Relaxed structures: VMn2

In VMn2, every Mn atom was replaced by Fe, Mo or W. Each began in the structure of VMn2, and the atoms and the lattice relaxed within its symmetry.

VMn2 (I4/mmm), relaxed in LDA (VASP):
{"group": "I4/mmm", "cell": {"a": 2.789, "c": 8.345}, "sites": [["Mn", "4e", 0, 0, 0.3358], ["V", "2a", 0, 0, 0]]}

VMn2 (I4/mmm), relaxed in OFR2 (VASP):
{"group": "I4/mmm", "cell": {"a": 2.817, "c": 8.448}, "sites": [["Mn", "4e", 0, 0, 0.335], ["V", "2a", 0, 0, 0]]}

VFe2 (I4/mmm), spin-polarized, relaxed in PBEsol (Quantum ESPRESSO) (doubtful):
{"group": "I4/mmm", "cell": {"a": 2.878, "c": 8.277}, "sites": [["Fe", "4e", 0, 0, 0.3345], ["V", "2a", 0, 0, 0]]}

VFe2 (I4/mmm), spin-polarized, relaxed in LDA (VASP):
{"group": "I4/mmm", "cell": {"a": 2.837, "c": 8.171}, "sites": [["Fe", "4e", 0, 0, 0.3355], ["V", "2a", 0, 0, 0]]}

VFe2 (I4/mmm), spin-polarized, relaxed in OFR2 (VASP) (doubtful):
{"group": "I4/mmm", "cell": {"a": 2.893, "c": 8.327}, "sites": [["Fe", "4e", 0, 0, 0.3335], ["V", "2a", 0, 0, 0]]}

VMo2 (I4/mmm), relaxed in r2SCAN (VASP):
{"group": "I4/mmm", "cell": {"a": 3.096, "c": 9.282}, "sites": [["Mo", "4e", 0, 0, 0.3345], ["V", "2a", 0, 0, 0]]}

VMo2 (I4/mmm), relaxed in PBEsol (Quantum ESPRESSO):
{"group": "I4/mmm", "cell": {"a": 3.068, "c": 9.201}, "sites": [["Mo", "4e", 0, 0, 0.3347], ["V", "2a", 0, 0, 0]]}

VMo2 (I4/mmm), relaxed in LDA (VASP):
{"group": "I4/mmm", "cell": {"a": 3.054, "c": 9.151}, "sites": [["Mo", "4e", 0, 0, 0.3351], ["V", "2a", 0, 0, 0]]}

VMo2 (I4/mmm), relaxed in OFR2 (VASP):
{"group": "I4/mmm", "cell": {"a": 3.08, "c": 9.237}, "sites": [["Mo", "4e", 0, 0, 0.3346], ["V", "2a", 0, 0, 0]]}

VW2 (I4/mmm), relaxed in r2SCAN (VASP):
{"group": "I4/mmm", "cell": {"a": 3.109, "c": 9.298}, "sites": [["V", "2a", 0, 0, 0], ["W", "4e", 0, 0, 0.3353]]}

VW2 (I4/mmm), relaxed in PBEsol (Quantum ESPRESSO):
{"group": "I4/mmm", "cell": {"a": 3.087, "c": 9.24}, "sites": [["V", "2a", 0, 0, 0], ["W", "4e", 0, 0, 0.3357]]}

VW2 (I4/mmm), relaxed in LDA (VASP):
{"group": "I4/mmm", "cell": {"a": 3.072, "c": 9.198}, "sites": [["V", "2a", 0, 0, 0], ["W", "4e", 0, 0, 0.3359]]}

VW2 (I4/mmm), relaxed in OFR2 (VASP):
{"group": "I4/mmm", "cell": {"a": 3.095, "c": 9.26}, "sites": [["V", "2a", 0, 0, 0], ["W", "4e", 0, 0, 0.3355]]}

VW2 (I4/mmm), held on the lattice of VMn2, relaxed in r2SCAN (VASP):
{"group": "I4/mmm", "cell": {"a": 2.827, "c": 8.481}, "sites": [["V", "2a", 0, 0, 0], ["W", "4e", 0, 0, 0.3387]]}

VW2 (I4/mmm), held on the lattice of VMn2, relaxed in PBEsol (Quantum ESPRESSO):
{"group": "I4/mmm", "cell": {"a": 2.811, "c": 8.417}, "sites": [["V", "2a", 0, 0, 0], ["W", "4e", 0, 0, 0.339]]}

VW2 (I4/mmm), held on the lattice of VMn2, relaxed in LDA (VASP):
{"group": "I4/mmm", "cell": {"a": 2.789, "c": 8.345}, "sites": [["V", "2a", 0, 0, 0], ["W", "4e", 0, 0, 0.3393]]}

VW2 (I4/mmm), held on the lattice of VMn2, relaxed in OFR2 (VASP):
{"group": "I4/mmm", "cell": {"a": 2.817, "c": 8.449}, "sites": [["V", "2a", 0, 0, 0], ["W", "4e", 0, 0, 0.3388]]}
